Computed properties of Au2AgZn (Pm)

The starting structure is a calculated one from the Alexandria database (agm003166486).

How was it computed?
The geometry is from PBEsol (our DFT code, 420 eV cutoff) under symmetry constraints. Values from the hybrid HSE06 (our DFT code) follow a separate relaxation.

Computing times, on virtual CPUs of a shared AMD EPYC server
Method | k-points | One run
PBEsol (our DFT code) | 13×8×7 | 76 s on 1 CPU
r2SCAN (our DFT code) | 13×8×7 | 65 s on 1 CPU
HSE06 (our DFT code) | 11×7×6 | 2.3 min on 4 CPUs
One run is the wall time to compute the 4-atom cell from scratch, at fixed geometry with those k-points, plus any analysis of its bands, orbitals and charges, which differs between methods.

The relaxed crystal lies within 0.1 Å of the higher symmetry Amm2. In a test of crystals so near a higher symmetry, about one in twenty had stopped over 1 meV per atom short of its minimum. The plasma energy is the unscreened one, from the bands' slopes on the Fermi surface, which was sampled on a fine grid of its own, and not on the k-mesh. It is not the plasmon's energy, which is shifted by transitions between bands. Among metals that have been measured, Drude fits to optical data mostly come within 10% of such values for simple and noble metals. They are up to about 40% lower for transition metals and their compounds, and lower still for strongly correlated ones. The mean over directions is a root mean square. Spin-orbit coupling can matter with Au: in tests on metals with 5d elements, it lowered the plasma energy by 5% typically and 17% at most. The product ρλ of resistivity and mean free path follows from the Fermi surface alone, which was sampled on a fine grid of its own, and not on the k-mesh. It assumes one mean free path λ for all electrons, and gives neither ρ nor λ by itself. The smaller it is, the less resistivity a thin film's or wire's surfaces add. As a guide to real films it is rough: among metals that have been measured, fits to resistivity against thickness match it for some, and are larger for most, at times tenfold. The mean over directions is a harmonic one. Spin-orbit coupling can matter with Au: in tests on W and Pt, it raised ρλ by 10 to 25%. HSE06 tends to make a metal's bands too wide and its moments too large, so a GGA is often nearer to measurement.

Where are the atoms?
The crystal is monoclinic (Pm). Its primitive cell in POSCAR format:
Au2AgZn
1.0
2.857 0 -0.0177
0 4.2945 0
-1.3246 0 5.2835
Zn Ag Au
1 1 2
Direct
0.7766 0.5 0.7279
0.9129 0 0.0095
0.1852 0 0.5382
0.5188 0.5 0.2275

What is known of its stability?
At 0 K, r2SCAN in our DFT code finds almost no stiffness against one strain.

What does the calculation predict?
Formation energy (eV/atom): PBEsol gives −0.103, HSE06 gives −0.107
Volume per atom (Å³): PBEsol gives 16.18, HSE06 gives 16.91
Drude plasma energy (mean over directions), in eV: PBEsol gives 7.56
Resistivity times mean free path, ρλ (mean over directions), in 10⁻¹⁶ Ω m²: PBEsol gives 10.17

It has no band gap in PBEsol. It has none in HSE06 either. GAM in the program VASP has no result, as its relaxation didn't settle in 14 steps.